Relaxed structures: TaMoS3Se

Biaxial strain was applied to TaMoS3Se in the (0001) plane. Positive strain is tensile. The atoms and the rest of the lattice relaxed, so that the only stress is the imposed one.

TaMoS3Se (P3m1), relaxed in r2SCAN+rVV10 (VASP):
{"group": "P3m1", "cell": {"a": 3.287, "c": 12.485}, "sites": [["Mo", "1c", "2/3", "1/3", 0.2573], ["S", "1a", 0, 0, 0.3775], ["S", "1c", "2/3", "1/3", 0.6221], ["S", "1c", "2/3", "1/3", 0.873], ["Se", "1a", 0, 0, 0.1227], ["Ta", "1a", 0, 0, 0.7474]]}

TaMoS3Se (P3m1), -0.8% biaxial strain in the (0001) plane, relaxed in rev-vdW-DF2 (VASP):
{"group": "P3m1", "cell": {"a": 3.253, "c": 12.423}, "sites": [["Mo", "1c", "2/3", "1/3", 0.2575], ["S", "1a", 0, 0, 0.3799], ["S", "1c", "2/3", "1/3", 0.6195], ["S", "1c", "2/3", "1/3", 0.8756], ["Se", "1a", 0, 0, 0.12], ["Ta", "1a", 0, 0, 0.7474]]}

TaMoS3Se (P3m1), +0.8% biaxial strain in the (0001) plane, relaxed in rev-vdW-DF2 (VASP):
{"group": "P3m1", "cell": {"a": 3.305, "c": 12.352}, "sites": [["Mo", "1c", "2/3", "1/3", 0.2574], ["S", "1a", 0, 0, 0.3791], ["S", "1c", "2/3", "1/3", 0.6204], ["S", "1c", "2/3", "1/3", 0.875], ["Se", "1a", 0, 0, 0.1206], ["Ta", "1a", 0, 0, 0.7475]]}

TaMoS3Se (P3m1), +1.6% biaxial strain in the (0001) plane, relaxed in rev-vdW-DF2 (VASP):
{"group": "P3m1", "cell": {"a": 3.331, "c": 12.318}, "sites": [["Mo", "1c", "2/3", "1/3", 0.2574], ["S", "1a", 0, 0, 0.3787], ["S", "1c", "2/3", "1/3", 0.6208], ["S", "1c", "2/3", "1/3", 0.8747], ["Se", "1a", 0, 0, 0.1209], ["Ta", "1a", 0, 0, 0.7475]]}

TaMoS3Se (P3m1), +1.6% biaxial strain in the (0001) plane, relaxed in r2SCAN+rVV10 (VASP):
{"group": "P3m1", "cell": {"a": 3.339, "c": 12.413}, "sites": [["Mo", "1c", "2/3", "1/3", 0.2572], ["S", "1a", 0, 0, 0.3768], ["S", "1c", "2/3", "1/3", 0.6228], ["S", "1c", "2/3", "1/3", 0.8725], ["Se", "1a", 0, 0, 0.1233], ["Ta", "1a", 0, 0, 0.7475]]}

TaMoS3Se (P3m1), +1.6% biaxial strain in the (0001) plane, other dimensions held, relaxed in rev-vdW-DF2 (VASP):
{"group": "P3m1", "cell": {"a": 3.331, "c": 12.385}, "sites": [["Mo", "1c", "2/3", "1/3", 0.2574], ["S", "1a", 0, 0, 0.3781], ["S", "1c", "2/3", "1/3", 0.6214], ["S", "1c", "2/3", "1/3", 0.874], ["Se", "1a", 0, 0, 0.1216], ["Ta", "1a", 0, 0, 0.7475]]}
